Relaxed structures: InGa2AlAs4

In InGa2AlAs4, one Ga atom in 8 (site 1 of 2) was replaced by Si or Fe. All runs used one cell of 32 atoms, in which the atoms and the lattice relaxed.

InGa2AlAs4 (Pmm2), relaxed in r2SCAN+rVV10:
{"group": "Pmm2", "cell": {"a": 4.063, "b": 4.071, "c": 11.546}, "sites": [["Al", "1a", 0, 0, 0.491], ["As", "1b", 0, 0.5, 0.1295], ["As", "1b", 0, 0.5, 0.6094], ["As", "1c", 0.5, 0, 0.3705], ["As", "1c", 0.5, 0, 0.8901], ["Ga", "1a", 0, 0, 0.0094], ["Ga", "1d", 0.5, 0.5, 0.2499], ["In", "1d", 0.5, 0.5, 0.7502]]}

Si substituting for Ga (site 1 of 2) in InGa2AlAs4 (Pmm2), 1 in 8, relaxed in r2SCAN:
{"group": "Fmm2", "cell": {"a": 8.235, "b": 16.307, "c": 23.074}, "sites": [["Al", "4a", 0, 0, 0.255], ["Al", "4a", 0, 0, 0.7547], ["Al", "8c", 0, 0.2498, 0.2543], ["As", "8b", 0.25, 0.25, 0.1949], ["As", "8b", 0.25, 0.25, 0.4353], ["As", "8c", 0, 0.1204, 0.0532], ["As", "8c", 0, 0.1246, 0.3155], ["As", "8c", 0, 0.1251, 0.8147], ["As", "8c", 0, 0.1261, 0.5552], ["As", "8d", 0.2482, 0, 0.9373], ["As", "8d", 0.2497, 0, 0.1961], ["Ga", "4a", 0, 0, 0.4959], ["Ga", "8c", 0, 0.249, 0.9946], ["Ga", "16e", 0.2487, 0.1251, 0.8751], ["In", "16e", 0.2493, 0.1238, 0.6246], ["Si", "4a", 0, 0, 0.9929]]}

Si substituting for Ga (site 1 of 2) in InGa2AlAs4 (Pmm2), 1 in 8, relaxed in PBEsol:
{"group": "Fmm2", "cell": {"a": 8.21, "b": 16.296, "c": 23.029}, "sites": [["Al", "4a", 0, 0, 0.2551], ["Al", "4a", 0, 0, 0.7546], ["Al", "8c", 0, 0.2496, 0.2541], ["As", "8b", 0.25, 0.25, 0.1945], ["As", "8b", 0.25, 0.25, 0.4354], ["As", "8c", 0, 0.1207, 0.0534], ["As", "8c", 0, 0.1246, 0.3157], ["As", "8c", 0, 0.1252, 0.8146], ["As", "8c", 0, 0.1263, 0.5552], ["As", "8d", 0.2476, 0, 0.9371], ["As", "8d", 0.2496, 0, 0.1959], ["Ga", "4a", 0, 0, 0.4965], ["Ga", "8c", 0, 0.249, 0.9946], ["Ga", "16e", 0.2483, 0.1253, 0.8751], ["In", "16e", 0.2493, 0.1237, 0.6247], ["Si", "4a", 0, 0, 0.9936]]}

Si substituting for Ga (site 1 of 2) in InGa2AlAs4 (Pmm2), 1 in 8, relaxed in r2SCAN+rVV10:
{"group": "Fmm2", "cell": {"a": 8.224, "b": 16.226, "c": 22.945}, "sites": [["Al", "4a", 0, 0, 0.255], ["Al", "4a", 0, 0, 0.7547], ["Al", "8c", 0, 0.2499, 0.2542], ["As", "8b", 0.25, 0.25, 0.1949], ["As", "8b", 0.25, 0.25, 0.4355], ["As", "8c", 0, 0.1202, 0.0531], ["As", "8c", 0, 0.1246, 0.3157], ["As", "8c", 0, 0.125, 0.8151], ["As", "8c", 0, 0.1261, 0.5552], ["As", "8d", 0.249, 0, 0.9376], ["As", "8d", 0.2497, 0, 0.1962], ["Ga", "4a", 0, 0, 0.4955], ["Ga", "8c", 0, 0.249, 0.9946], ["Ga", "16e", 0.2489, 0.1249, 0.8752], ["In", "16e", 0.2495, 0.1237, 0.6244], ["Si", "4a", 0, 0, 0.9922]]}

Fe substituting for Ga (site 1 of 2) in InGa2AlAs4 (Pmm2), 1 in 8, spin-polarized, relaxed in r2SCAN:
{"group": "Fmm2", "cell": {"a": 8.166, "b": 16.323, "c": 23.138}, "sites": [["Al", "4a", 0, 0, 0.2458], ["Al", "4a", 0, 0, 0.7455], ["Al", "8c", 0, 0.2497, 0.2453], ["As", "8b", 0.25, 0.25, 0.0648], ["As", "8b", 0.25, 0.25, 0.3045], ["As", "8c", 0, 0.1241, 0.9463], ["As", "8c", 0, 0.1245, 0.445], ["As", "8c", 0, 0.1247, 0.1853], ["As", "8c", 0, 0.125, 0.6853], ["As", "8d", 0.2473, 0, 0.0639], ["As", "8d", 0.2496, 0, 0.8049], ["Fe", "4a", 0, 0, 0.0039], ["Ga", "4a", 0, 0, 0.5055], ["Ga", "8c", 0, 0.2494, 0.5046], ["Ga", "16e", 0.2499, 0.1246, 0.6247], ["In", "16e", 0.249, 0.1252, 0.8752]]}

Fe substituting for Ga (site 1 of 2) in InGa2AlAs4 (Pmm2), 1 in 8, spin-polarized, relaxed in PBEsol:
{"group": "Fmm2", "cell": {"a": 8.102, "b": 16.295, "c": 23.122}, "sites": [["Al", "4a", 0, 0, 0.2548], ["Al", "4a", 0, 0, 0.7542], ["Al", "8c", 0, 0.2497, 0.7549], ["As", "8b", 0.25, 0.25, 0.195], ["As", "8b", 0.25, 0.25, 0.4353], ["As", "8c", 0, 0.1216, 0.0518], ["As", "8c", 0, 0.1245, 0.555], ["As", "8c", 0, 0.1246, 0.8148], ["As", "8c", 0, 0.1249, 0.315], ["As", "8d", 0.2411, 0, 0.937], ["As", "8d", 0.2491, 0, 0.1946], ["Fe", "4a", 0, 0, 0.9963], ["Ga", "4a", 0, 0, 0.4944], ["Ga", "8c", 0, 0.2498, 0.496], ["Ga", "16e", 0.2497, 0.1243, 0.8758], ["In", "16e", 0.2471, 0.1252, 0.1247]]}

Fe substituting for Ga (site 1 of 2) in InGa2AlAs4 (Pmm2), 1 in 8, spin-polarized, relaxed in r2SCAN+rVV10:
{"group": "Fmm2", "cell": {"a": 8.138, "b": 16.265, "c": 23.056}, "sites": [["Al", "4a", 0, 0, 0.2545], ["Al", "4a", 0, 0, 0.7542], ["Al", "8c", 0, 0.2497, 0.7548], ["As", "8b", 0.25, 0.25, 0.1954], ["As", "8b", 0.25, 0.25, 0.4353], ["As", "8c", 0, 0.1241, 0.0536], ["As", "8c", 0, 0.1245, 0.5549], ["As", "8c", 0, 0.1247, 0.8148], ["As", "8c", 0, 0.125, 0.3148], ["As", "8d", 0.2472, 0, 0.9362], ["As", "8d", 0.2495, 0, 0.195], ["Fe", "4a", 0, 0, 0.9961], ["Ga", "4a", 0, 0, 0.4945], ["Ga", "8c", 0, 0.2494, 0.4954], ["Ga", "16e", 0.25, 0.1246, 0.3753], ["In", "16e", 0.2489, 0.1252, 0.1247]]}
